Relaxed structures: SiTe2

A uniaxial stress strained SiTe2 along [001]. Positive strain is tensile. The atoms and the rest of the lattice relaxed, so that the only stress is the imposed one.

SiTe2 (I-42d), relaxed in LDA (GPAW) (doubtful: it relaxed to a cell whose proportions differ from the given one's by over 8%):
{"group": "I-42d", "cell": {"a": 5.959, "c": 10.281}, "sites": [["Si", "4a", 0, 0, 0], ["Te", "8d", 0.2384, 0.75, 0.625]]}

SiTe2 (I-42d), -1.6% uniaxial strain along [001], relaxed in r2SCAN (VASP):
{"group": "I-42d", "cell": {"a": 6.524, "c": 9.744}, "sites": [["Si", "4a", 0, 0, 0], ["Te", "8d", 0.2296, 0.75, 0.125]]}

SiTe2 (I-42d), -1.6% uniaxial strain along [001], relaxed in PBEsol (VASP):
{"group": "I-42d", "cell": {"a": 6.336, "c": 9.679}, "sites": [["Si", "4a", 0, 0, 0], ["Te", "8d", 0.2447, 0.75, 0.125]]}

SiTe2 (I-42d), -1.6% uniaxial strain along [001], relaxed in LDA (GPAW) (doubtful: it relaxed to a cell whose proportions differ from the given one's by over 8%):
{"group": "I-42d", "cell": {"a": 6.03, "c": 10.099}, "sites": [["Si", "4a", 0, 0, 0], ["Te", "8d", 0.2416, 0.75, 0.625]]}

SiTe2 (I-42d), -0.8% uniaxial strain along [001], relaxed in r2SCAN (VASP):
{"group": "I-42d", "cell": {"a": 6.5, "c": 9.823}, "sites": [["Si", "4a", 0, 0, 0], ["Te", "8d", 0.2304, 0.75, 0.125]]}

SiTe2 (I-42d), -0.8% uniaxial strain along [001], relaxed in PBEsol (VASP):
{"group": "I-42d", "cell": {"a": 6.311, "c": 9.757}, "sites": [["Si", "4a", 0, 0, 0], ["Te", "8d", 0.2457, 0.75, 0.125]]}

SiTe2 (I-42d), -0.8% uniaxial strain along [001], relaxed in LDA (GPAW) (doubtful: it relaxed to a cell whose proportions differ from the given one's by over 8%):
{"group": "I-42d", "cell": {"a": 5.998, "c": 10.181}, "sites": [["Si", "4a", 0, 0, 0], ["Te", "8d", 0.2402, 0.75, 0.625]]}

SiTe2 (I-42d), +0.8% uniaxial strain along [001], relaxed in r2SCAN (VASP):
{"group": "I-42d", "cell": {"a": 6.449, "c": 9.981}, "sites": [["Si", "4a", 0, 0, 0], ["Te", "8d", 0.2321, 0.75, 0.125]]}

SiTe2 (I-42d), +0.8% uniaxial strain along [001], relaxed in PBEsol (VASP):
{"group": "I-42d", "cell": {"a": 6.258, "c": 9.915}, "sites": [["Si", "4a", 0, 0, 0], ["Te", "8d", 0.2477, 0.75, 0.125]]}

SiTe2 (I-42d), +0.8% uniaxial strain along [001], relaxed in LDA (GPAW) (doubtful: it relaxed to a cell whose proportions differ from the given one's by over 8%):
{"group": "I-42d", "cell": {"a": 5.935, "c": 10.345}, "sites": [["Si", "4a", 0, 0, 0], ["Te", "8d", 0.2373, 0.75, 0.625]]}

SiTe2 (I-42d), +1.6% uniaxial strain along [001], relaxed in r2SCAN (VASP):
{"group": "I-42d", "cell": {"a": 6.423, "c": 10.06}, "sites": [["Si", "4a", 0, 0, 0], ["Te", "8d", 0.233, 0.75, 0.125]]}

SiTe2 (I-42d), +1.6% uniaxial strain along [001], relaxed in PBEsol (VASP):
{"group": "I-42d", "cell": {"a": 6.229, "c": 9.993}, "sites": [["Si", "4a", 0, 0, 0], ["Te", "8d", 0.2488, 0.75, 0.125]]}

SiTe2 (I-42d), +1.6% uniaxial strain along [001], relaxed in LDA (GPAW) (doubtful: it relaxed to a cell whose proportions differ from the given one's by over 8%):
{"group": "I-42d", "cell": {"a": 5.904, "c": 10.428}, "sites": [["Si", "4a", 0, 0, 0], ["Te", "8d", 0.2359, 0.75, 0.625]]}

SiTe2 (I-42d), +1.6% uniaxial strain along [001], other dimensions held, relaxed in r2SCAN (VASP):
{"group": "I-42d", "cell": {"a": 6.474, "c": 10.06}, "sites": [["Si", "4a", 0, 0, 0], ["Te", "8d", 0.2297, 0.75, 0.125]]}

SiTe2 (I-42d), +1.6% uniaxial strain along [001], other dimensions held, relaxed in PBEsol (VASP):
{"group": "I-42d", "cell": {"a": 6.285, "c": 9.993}, "sites": [["Si", "4a", 0, 0, 0], ["Te", "8d", 0.245, 0.75, 0.125]]}

SiTe2 (I-42d), +1.6% uniaxial strain along [001], other dimensions held, relaxed in LDA (GPAW) (doubtful: it relaxed to a cell whose proportions differ from the given one's by over 8%):
{"group": "I-42d", "cell": {"a": 5.967, "c": 10.428}, "sites": [["Si", "4a", 0, 0, 0], ["Te", "8d", 0.2404, 0.75, 0.625]]}
